Computed properties of Pb3HgSe2Te2 (R-3m)

Pb3HgSe2Te2 was modelled from Pb3CdSe2Te2 (R-3m; itself made from Pb3CdSe4 by substitution) by replacing Cd by Hg.

The geometry is from HSE06 (420 eV cutoff) under symmetry constraints. Values from r2SCAN, the machine-learned potential PET-OMAD-S and r2SCAN+rVV10 follow a separate relaxation.

Computing times, on virtual CPUs of a shared Intel Xeon server
Method | k-points | One run
HSE06 | 7×7×7 | 70 s on 12 CPUs
r2SCAN | 7×7×7 | 2.5 min on 1 CPU
r2SCAN+rVV10 | 7×7×7 | 69 s on 1 CPU
HSE03 | 4×4×4 | 1.9 min on 2 CPUs
PET-OMAD-S | n/a | under 1 s on 1 CPU
One run is the wall time to compute the 8-atom cell from scratch, at fixed geometry with those k-points, plus any analysis of its bands, orbitals and charges, which differs between methods. Semilocal runs correct the energies, forces and stresses of HSE03 for a coarse k-mesh, and a single run's time leaves them out.

A machine-learned potential finds that this structure, once disturbed, distorts and gains at least 37 meV per atom. Spin-orbit coupling is left out of the properties listed below, though the crystal holds Hg, Pb and Te.

Band gap (eV): HSE06 gives 0.65, r2SCAN gives 0.42, r2SCAN+rVV10 gives 0.39
Formation energy (eV/atom): HSE06 gives −0.384, r2SCAN gives −0.424, PET-OMAD-S gives −0.325, r2SCAN+rVV10 gives −0.421
Volume per atom (Å³): HSE06 gives 30.18, r2SCAN gives 30.40, PET-OMAD-S gives 29.19, r2SCAN+rVV10 gives 29.78
Harmonic-mean electron mass (m_e): r2SCAN gives 0.177
Harmonic-mean hole mass (m_e): r2SCAN gives 0.84

In HSE06 the gap is indirect.

At 0 K, PET-OMAD-S finds it unstable against strain.

{"space_group": "R-3m (No. 166, hexagonal axes)", "abc_angstrom": [4.419, 4.419, 42.831], "angles": [90, 90, 120], "sites": [["Se", "6c", 0, 0, 0.3681], ["Hg", "3a", 0, 0, 0], ["Te", "6c", 0, 0, 0.1209], ["Pb", "6c", 0, 0, 0.2584], ["Pb", "3b", 0, 0, 0.5]]}

Hg has 6 Se at 2.95 Å.